ScBiSe3 (P21/m)

The starting structure is a calculated one from the Alexandria database (agm005829851).

Method
Our DFT code relaxed the cell in PBEsol, with our DFT code's soft PAW datasets, plane waves to 420 eV, Gaussian smearing of 0.02 eV. A copy was also relaxed with the hybrid HSE06 (our DFT code) and the machine-learned potential SevenNet-l3i5.

Computing times, on virtual CPUs of a shared Intel Xeon server
Method | k-points | One run
PBEsol (our DFT code) | 4×7×3 | 91 s on 1 CPU
r2SCAN (our DFT code) | 4×7×3 | 60 s on 1 CPU
MGGAC (VASP) | 4×7×3 | not given
HSE12 (VASP) | 2×4×2 | not given
HSE06 (our DFT code) | 3×4×2 | 2.4 min on 2 CPUs
HSE06 (VASP) | 2×4×2 | not given
SevenNet-l3i5 | n/a | under 1 s on 1 CPU
One run is the wall time to compute the 10-atom cell from scratch, at fixed geometry with those k-points, plus any analysis of its bands, orbitals and charges, which differs between methods. Semilocal runs correct the energies, forces and stresses of HSE06 (our DFT code) for a coarse k-mesh, and a single run's time leaves them out.

Spin-orbit coupling is left out of the properties listed below, though the crystal holds Bi. The HSE06 k-mesh is coarse, which can put its gap about 0.05 eV off.

Structure
The crystal is monoclinic (P21/m). Its primitive cell in extended XYZ format, in Å:
10
Lattice="6.6408 0 0.1177 0 3.9513 0 -2.2202 0 10.2897" pbc="T T T"
Sc 0.628 2.963 5.315
Sc 3.792 0.988 5.093
Se 2.767 2.963 3.641
Se 1.654 0.988 6.767
Se 4.826 2.963 0.091
Se -0.406 0.988 10.317
Se 4.896 2.963 6.669
Se -0.476 0.988 3.738
Bi 0.6 2.963 1.583
Bi 3.82 0.988 8.824

Sc has 6 Se at 2.66 to 2.76 Å; Bi has 6 Se at 2.79 to 3.12 Å.

Properties
Band gap (eV): PBEsol gives 0.84, HSE06 gives 1.56
Formation energy (eV/atom): PBEsol gives −1.017, HSE06 gives −1.159, SevenNet-l3i5 gives −1.039
Volume per atom (Å³): PBEsol gives 27.10, HSE06 gives 28.75, SevenNet-l3i5 gives 29.06
Bulk modulus (GPa): PBEsol gives 28, HSE06 gives 30, SevenNet-l3i5 gives 30
Harmonic-mean electron mass (m_e): PBEsol gives 0.543, HSE06 gives 0.675

In PBEsol the gap is indirect; the valence edge is mainly Se p; the conduction edge is mainly Sc d and Bi p.

Stability
At 0 K, PBEsol finds no imaginary vibration at the zone centre.